Crystal record: MgAgZnSn (F-43m)

MgAgZnSn was modelled from MgAgHgSn (F-43m; itself made from Mg2IrAg by substitution) by replacing Hg by Zn.

How was it computed?
The geometry is from PBEsol (GPAW, 550 eV cutoff) under symmetry constraints. Values from the machine-learned potential PET-OMAD-S and revPBE+D3(BJ) (VASP) follow a separate relaxation.

Computing times, on virtual CPUs of a shared server
Method | k-points | One run
PBEsol (GPAW) | 9×9×9 | 66 s on 2 CPUs
revPBE+D3(BJ) (VASP) | 9×9×9 | not given
r2SCAN (VASP) | 9×9×9 | not given
PET-OMAD-S | n/a | under 1 s on 1 CPU
One run is the wall time to compute the 4-atom cell from scratch, at fixed geometry with those k-points, plus any analysis of its bands, orbitals and charges, which differs between methods.

A machine-learned potential finds that this structure, once disturbed, distorts and gains at least 53 meV per atom. The density of states is a broadened average over interpolated bands, and can be 20% or more from the value at the Fermi level itself. The Fermi velocity is from interpolated bands, which at times puts it 10 to 20% too low.

What does the calculation predict?
Property | Method and value
Formation energy (eV/atom) | PBEsol gives 0.004, PET-OMAD-S gives −0.025, revPBE+D3(BJ) gives −0.012
Volume per atom (Å³) | PBEsol gives 19.21, PET-OMAD-S gives 19.11, revPBE+D3(BJ) gives 18.82
Density of states at E_F (states/eV per atom) | PBEsol gives 0.46, revPBE+D3(BJ) gives 0.45
Mean Fermi velocity (10⁵ m/s) | PBEsol gives 10.4, revPBE+D3(BJ) gives 10.4

It has no band gap in PBEsol.

What is known of its stability?
At 0 K, PET-OMAD-S finds it unstable against strain.

Where are the atoms?
The crystal is cubic (F-43m). Its primitive cell in extended XYZ format, in Å:
4
Lattice="0 3.3744 3.3744 3.3744 0 3.3744 3.3744 3.3744 0" pbc="T T T"
Mg 5.062 5.062 5.062
Ag 3.374 3.374 3.374
Sn 1.687 1.687 1.687
Zn 0 0 0